Computed properties of Al3B3As4Sb2 (P3m1)

The starting structure is that of AlAs (F-43m), with 1/3 of the As replaced by Sb and 1/2 of the Al replaced by B in one ordered arrangement.

Method
We optimised the atoms and lattice with plane-wave PBEsol in VASP, keeping the symmetry. For comparison we relaxed it with the machine-learned potential SevenNet-l3i5.

Computing times, on virtual CPUs of a shared Intel Xeon server
Method | k-points | One run
PBEsol (VASP) | 8×8×2 | 1.9 min on 1 CPU
r2SCAN (VASP) | 8×8×2 | 2 min on 6 CPUs
SevenNet-l3i5 | n/a | under 1 s on 1 CPU
One run is the wall time to compute the 12-atom cell from scratch, at fixed geometry with those k-points, plus any analysis of its bands, orbitals and charges, which differs between methods.

The hardness isn't simulated, but is estimated as 0.151 times the shear modulus, by Teter's empirical rule. In tests on known covalent crystals, that was typically within 20% of the measured hardness, and at times 50% off. It leaves out the hardening of real samples by alloying, dopants and other defects.

Structure
data_Al3B3As4Sb2
_symmetry_space_group_name_H-M 'P3m1'
_symmetry_Int_Tables_number 156
_cell_length_a 3.768
_cell_length_b 3.768
_cell_length_c 19.249
_cell_angle_alpha 90
_cell_angle_beta 90
_cell_angle_gamma 120
loop_
_atom_site_label
_atom_site_fract_x
_atom_site_fract_y
_atom_site_fract_z
B1 0 0 0.0008
B2 0.3333 0.6667 0.1574
B3 0 0 0.5058
Al1 0.6667 0.3333 0.3167
Al2 0.3333 0.6667 0.6658
Al3 0.6667 0.3333 0.8425
As1 0.6667 0.3333 0.189
As2 0.3333 0.6667 0.5372
As3 0.6667 0.3333 0.7159
As4 0 0 0.8926
Sb1 0.3333 0.6667 0.0392
Sb2 0 0 0.3871

Stability
At 0 K, r2SCAN in the program VASP finds no imaginary vibration at the zone centre. In PBEsol it is unstable against its elements.

Properties
Formation energy (eV/atom): PBEsol gives 0.145, SevenNet-l3i5 gives 0.043
Bulk modulus (GPa): PBEsol gives 81, SevenNet-l3i5 gives 69
Vickers hardness estimate (GPa): PBEsol gives 6.3, SevenNet-l3i5 gives 4.9
Shear modulus (GPa): PBEsol gives 41, SevenNet-l3i5 gives 32

r2SCAN in the program VASP disagrees on the Vickers hardness estimate, giving 8.3 GPa. The hybrid HSE06 in the program VASP has no result, as it failed a test of convergence. The hybrid r2SCAN0 in the program VASP has no result, as it failed a test of convergence.